Computed properties of Mg2Cd3HgTe6 (C2)

Mg2Cd3HgTe6 was modelled from MgHg2Te3 (I-4m2; itself made from HgTe by substitution) by replacing 75% of the Hg by Cd in an ordered pattern.

Method
r2SCAN: meta-GGA DFT (VASP), gave the structure
HSE06@PBE: hybrid DFT (GPAW), at the r2SCAN geometry
PBEsol: plane-wave DFT (VASP), relaxed for itself

Computing times, on virtual CPUs of a shared server
Method | k-points | One run
r2SCAN (VASP) | 4×4×4 | not given
PBEsol (VASP) | 4×4×4 | not given
LAK (VASP) | 4×4×4 | not given
HSE06@PBE (GPAW) | 3×3×3 | 5.5 min on 8 CPUs
One run is the wall time to compute the 12-atom cell from scratch, at fixed geometry with those k-points, plus any analysis of its bands, orbitals and charges, which differs between methods.

Spin-orbit coupling is left out of the properties listed below, though the crystal holds Hg and Te.

Properties
Property | r2SCAN | HSE06@PBE | PBEsol
Band gap (eV) | 1.32 | 1.57 | 0.86
Formation energy (eV/atom) | −0.662 | n/a | −0.482
Volume per atom (Å³) | 34.78 | n/a | 33.99
Harmonic-mean electron mass (m_e) | 0.118 | n/a | 0.080
Harmonic-mean hole mass (m_e) | 0.27 | n/a | 0.20

In r2SCAN the gap is direct in this ordered cell; the valence edge is mainly Te p; the conduction edge is mainly Te s, Cd s and Hg s.

Stability
At 0 K, the machine-learned potential PET-MAD-S 1.6+D3(BJ) finds no imaginary vibration in a supercell of 48 atoms.

Structure
The crystal is monoclinic (C2). Its primitive cell in extended XYZ format, in Å:
12
Lattice="0.0001 0 6.5392 -6.539 0 -0.0001 0 -9.7595 -3.2696" pbc="T T T"
Mg 0 0 0
Mg -3.269 -0.001 3.27
Te -1.631 -4.875 -1.631
Te -4.908 -4.875 1.631
Te -1.634 -1.576 1.635
Te -4.905 -1.576 4.904
Te -1.629 -8.189 1.629
Te -4.91 -8.189 -1.629
Hg -3.269 -6.527 3.27
Cd 0 -6.528 0
Cd 0 -3.231 3.27
Cd -3.269 -3.231 0

Mg has 4 Te at 2.80 Å; Cd has 4 Te at 2.84 Å; Hg has 4 Te at 2.85 Å.